Trigonal Mn3Ge4S3Se4 from first principles

This crystal was built from Sn3Ge4S3Se4 (R3m; itself made from GeSe by substitution) by replacing Sn by Mn.

Structure relaxed by PBEsol in a DFT program. Relaxed separately: the machine-learned potential SevenNet-l3i5 and r2SCAN.

Computing times, on virtual CPUs of a shared AMD EPYC server
Method | k-points | One run
PBEsol | 9×9×9 | 2.5 min on 4 CPUs
r2SCAN | 9×9×9 | 1.7 min on 8 CPUs
HSE06 | 5×5×5 | 89 s on 16 CPUs
SevenNet-l3i5 | n/a | under 1 s on 1 CPU
One run is the wall time to compute the 14-atom cell from scratch, at fixed geometry with those k-points, plus any analysis of its bands, orbitals and charges, which differs between methods.

The formation energy's elemental references include antiferromagnetic fcc Mn and the S8 molecule. Bulk Mn3Ge4S3Se4 was computed with parallel spins. At its relaxed geometry under PBEsol, the lower of two antiparallel starts ends about 95 meV per magnetic atom lower, so the moment, gap and stability given are not the ground state's.

Method | Band gap (eV) | Formation energy (eV/atom) | Spin moment per atom (μB) | Volume per atom (Å³)
PBEsol | 0.00 | −0.263 | 1.01 | 19.15
SevenNet-l3i5 | n/a | −0.271 | n/a | 20.64
r2SCAN | 0.38 | −0.474 | 1.07 | 20.30

It has no band gap in PBEsol, and the states at the Fermi level are mainly Mn d and Se p.

At 0 K, SevenNet-l3i5 finds it unstable, with imaginary vibration at the zone centre (down to 65i cm⁻¹).

The crystal is trigonal (R3m). Its primitive cell in POSCAR format:
Mn3Ge4S3Se4
1.0
-3.7766 0 0
1.8883 -3.2707 0
1.8883 1.0902 21.7077
S Ge Se Mn
3 4 4 3
Direct
0.4189 0.2094 0.6283
0.15 0.075 0.225
0.7207 0.3604 0.0811
0.0067 0.0033 0.01
0.5708 0.2854 0.8563
0.135 0.5675 0.7025
0.4341 0.717 0.1511
0.2887 0.6444 0.9331
0.8523 0.9262 0.7785
0.9974 0.4987 0.496
0.5717 0.7859 0.3576
0.7111 0.8556 0.5667
0.2845 0.1423 0.4268
0.858 0.429 0.287